In3Al3As5Sb (P3m1)

This crystal was derived from In3Al3P5Sb (P3m1; itself made from InP by substitution) by replacing P by As.

How was it computed?
r2SCAN: meta-GGA DFT (VASP), gave the structure
HSE06: hybrid DFT (VASP), at the r2SCAN geometry
PBEsol: plane-wave DFT (VASP), relaxed for itself

Computing times, on virtual CPUs of a shared Intel Xeon server
Method | k-points | One run
r2SCAN (VASP) | 9×9×2 | 4.2 min on 6 CPUs
PBEsol (VASP) | 9×9×2 | 2.7 min on 2 CPUs
MS-B86bl (VASP) | 9×9×2 | 2.5 min on 6 CPUs
LAK (VASP) | 9×9×2 | 33 min on 2 CPUs
HSE06 (VASP) | 8×8×2 | 27 min on 16 CPUs
One run is the wall time to compute the 12-atom cell from scratch, at fixed geometry with those k-points, plus any analysis of its bands, orbitals and charges, which differs between methods. HSE06 (VASP) takes its exact exchange from every second k-point along each axis.

Spin-orbit coupling is left out of the properties listed below, though the crystal holds Sb. Optical values are for the mean permittivity over polarisations, from direct transitions, broadened by 0.1 eV or more, and lack excitons, local fields and phonons. They have a k-mesh of their own (12×12×4), which can leave them a few per cent off. In tests on transparent crystals, the index at 589 nm was typically 11% too high in PBEsol and 6% too high in r2SCAN.

Where are the atoms?
data_In3Al3As5Sb
_symmetry_space_group_name_H-M 'P3m1'
_symmetry_Int_Tables_number 156
_cell_length_a 4.212
_cell_length_b 4.212
_cell_length_c 20.786
_cell_angle_alpha 90
_cell_angle_beta 90
_cell_angle_gamma 120
loop_
_atom_site_label
_atom_site_fract_x
_atom_site_fract_y
_atom_site_fract_z
Al1 0.3333 0.6667 0.1672
Al2 0.6667 0.3333 0.3215
Al3 0.3333 0.6667 0.6691
As1 0 0 0.1322
As2 0.3333 0.6667 0.286
As3 0 0 0.6344
As4 0.3333 0.6667 0.7869
As5 0.6667 0.3333 0.959
In1 0 0 0.0046
In2 0 0 0.5077
In3 0.6667 0.3333 0.8324
Sb1 0.6667 0.3333 0.4491

What does the calculation predict?
Property | r2SCAN | HSE06 | PBEsol
Band gap (eV) | 0.00 | 0.20 | 0.00
Formation energy (eV/atom) | −0.415 | n/a | −0.234
Volume per atom (Å³) | 26.61 | n/a | 26.47
Reflectance at 589 nm (%) | 34.2 | n/a | 41.3

It has no band gap in r2SCAN. The tight-binding model GFN1-xTB has no result, as it failed a test of convergence.

What is known of its stability?
At 0 K, the machine-learned potential PET-MAD-S 1.6 finds no imaginary vibration in a supercell of 48 atoms.